Relaxed structures: Mg2Zr2Zn

In Mg2Zr2Zn, a fraction x of the Zn atoms was replaced by Cd. Every composition used one cell of 10 atoms with 2 of these sites, and the atoms and the lattice relaxed.

Mg2Zr2Zn (I4/mmm), relaxed in r2SCAN (our DFT code):
{"group": "I4/mmm", "cell": {"a": 3.152, "c": 20.73}, "sites": [["Mg", "4e", 0, 0, 0.1973], ["Zn", "2a", 0, 0, 0], ["Zr", "4e", 0, 0, 0.411]]}

Mg2Zr2Zn (I4/mmm), relaxed in PBEsol (our DFT code):
{"group": "I4/mmm", "cell": {"a": 3.112, "c": 20.735}, "sites": [["Mg", "4e", 0, 0, 0.1964], ["Zn", "2a", 0, 0, 0], ["Zr", "4e", 0, 0, 0.4114]]}

Mg2Zr2Zn (I4/mmm), relaxed in SG4 (VASP):
{"group": "I4/mmm", "cell": {"a": 3.119, "c": 20.736}, "sites": [["Mg", "4e", 0, 0, 0.1965], ["Zn", "2a", 0, 0, 0], ["Zr", "4e", 0, 0, 0.4114]]}

Mg2Zr2Zn (I4/mmm), relaxed in HSE06 (our DFT code):
{"group": "I4/mmm", "cell": {"a": 3.164, "c": 20.646}, "sites": [["Mg", "4e", 0, 0, 0.1969], ["Zn", "2a", 0, 0, 0], ["Zr", "4e", 0, 0, 0.4102]]}

Mg4Zr4ZnCd (Cmmm), relaxed in PBEsol (our DFT code):
{"group": "Cmmm", "cell": {"a": 4.41, "b": 21.292, "c": 4.409}, "sites": [["Cd", "2a", 0, 0, 0], ["Mg", "4i", 0, 0.1979, 0], ["Mg", "4j", 0, 0.302, 0.5], ["Zn", "2c", 0, 0.5, 0.5], ["Zr", "4i", 0, 0.4066, 0], ["Zr", "4j", 0, 0.0935, 0.5]]}

Mg4Zr4ZnCd (Cmmm), relaxed in SG4 (VASP):
{"group": "Cmmm", "cell": {"a": 4.419, "b": 21.304, "c": 4.42}, "sites": [["Cd", "2a", 0, 0, 0], ["Mg", "4i", 0, 0.198, 0], ["Mg", "4j", 0, 0.3019, 0.5], ["Zn", "2c", 0, 0.5, 0.5], ["Zr", "4i", 0, 0.4064, 0], ["Zr", "4j", 0, 0.0936, 0.5]]}

Mg4Zr4ZnCd (Cmmm), relaxed in HSE06 (our DFT code):
{"group": "Cmmm", "cell": {"a": 4.475, "b": 21.307, "c": 4.473}, "sites": [["Cd", "2a", 0, 0, 0], ["Mg", "4i", 0, 0.1982, 0], ["Mg", "4j", 0, 0.3016, 0.5], ["Zn", "2c", 0, 0.5, 0.5], ["Zr", "4i", 0, 0.4055, 0], ["Zr", "4j", 0, 0.0946, 0.5]]}

Mg2Zr2Cd (I4/mmm), relaxed in r2SCAN (our DFT code):
{"group": "I4/mmm", "cell": {"a": 3.169, "c": 21.776}, "sites": [["Cd", "2a", 0, 0, 0], ["Mg", "4e", 0, 0, 0.2001], ["Zr", "4e", 0, 0, 0.4017]]}

Mg2Zr2Cd (I4/mmm), relaxed in PBEsol (our DFT code):
{"group": "I4/mmm", "cell": {"a": 3.128, "c": 21.73}, "sites": [["Cd", "2a", 0, 0, 0], ["Mg", "4e", 0, 0, 0.1992], ["Zr", "4e", 0, 0, 0.4025]]}

Mg2Zr2Cd (I4/mmm), relaxed in SG4 (VASP):
{"group": "I4/mmm", "cell": {"a": 3.137, "c": 21.718}, "sites": [["Cd", "2a", 0, 0, 0], ["Mg", "4e", 0, 0, 0.1994], ["Zr", "4e", 0, 0, 0.4024]]}
